Crystal record: CuNiVF6 (P42nm)

The starting structure is that of LiMnVF6 (P42nm), with Mn replaced by Ni, and Li replaced by Cu.

VASP relaxed the atoms and the lattice in PBE+U, with PBE PAW potentials (F, V_pv, Ni_pv, Cu), a 520 eV cutoff, Gaussian smearing of 0.05 eV, U = 3.25 eV on V d, U = 6.2 eV on Ni d and 5×5×3 k-points along the computed cell's own vectors. r2SCAN was run once at that geometry, with no U, from the same starting spins. The spins are collinear and spin–orbit coupling is left out, so no moment has an orbital part. An atom's moment is the part within a sphere round it, so the atoms' moments needn't add up to the cell's. In a test, such moments on V to Ni lay typically 0.2 to 0.4 μB from measured ordered moments. In a test, a search of spin orders like the one below ended with antiparallel spins for three in four known antiferromagnets, and with parallel ones for seven in eight ferromagnets.

Computing times, on virtual CPUs of a shared server
Method | k-points | Work | Runs | Total CPU time
PBE+U (VASP) | 5×5×3 | 1 cell of 18 atoms, relaxed | 5 | 6.2 h
r2SCAN (VASP) | 5×5×3 | 1 cell of 18 atoms, fixed geometry | 1 | 50 min
A total includes any relaxation, mostly from another method's geometry, and further runs for band edges, spin states, other properties or references, whose cells and meshes can differ.

The PBE+U formation energy is against the pure elements, each relaxed by the same method but with no U on V or Ni. It includes the fitted corrections of Wang et al. (2021) that the Materials Project uses: −0.462 eV for each F, −1.700 eV for each V and −2.541 eV for each Ni. In a test on known compounds, such values lay typically 0.05 eV per atom from measured enthalpies, and over 0.18 in one case of ten. It doesn't show whether the crystal is stable against other compounds.

Net spin moment of the 18-atom cell: PBE+U gives 8.00 μB, r2SCAN gives 9.29 μB
Formation energy: PBE+U gives −2.442 eV/atom
Volume: PBE+U gives 12.30 Å³ per atom

In PBE+U the state given has parallel spins, and a gap at the computed k-points. Its spins started with sizes of 3 μB on V, 3 μB on Ni and 1 μB on Cu. The crystal was first relaxed from a start with parallel spins, and two other patterns of signs were then tried at that geometry. The first state is the one given. The nearest other had antiparallel spins that cancel, and lay 34 meV per atom of Ni or V above it. An order that wasn't tried may lie lower. The relaxation kept the symmetry of the atoms and their starting spins. Any distortions of under 0.02 Å were then averaged out. r2SCAN reached another spin state than PBE+U did.

The crystal is tetragonal, P42nm (No. 102), with a = 4.800 Å, c = 9.607 Å. These and the sites are of the conventional cell, and the computed one has 18 atoms.

Element | Site | Position | Spin moment in PBE+U (μB) | Spin moment in r2SCAN (μB)
F | 4c | 0.2969, 0.2969, 0.0106 | 0.02 | 0.04
F | 4c | 0.3120, 0.3120, 0.3320 | 0.01 | 0.05
F | 4c | 0.2056, 0.7944, 0.1563 | 0.00 | 0.03
V | 2a | 0, 0, 0.6669 | 2.20 | 2.16
Ni | 2a | 0, 0, 0.0006 | 1.84 | 1.76
Cu | 2a | 0, 0, 0.3309 | −0.26 | 0.32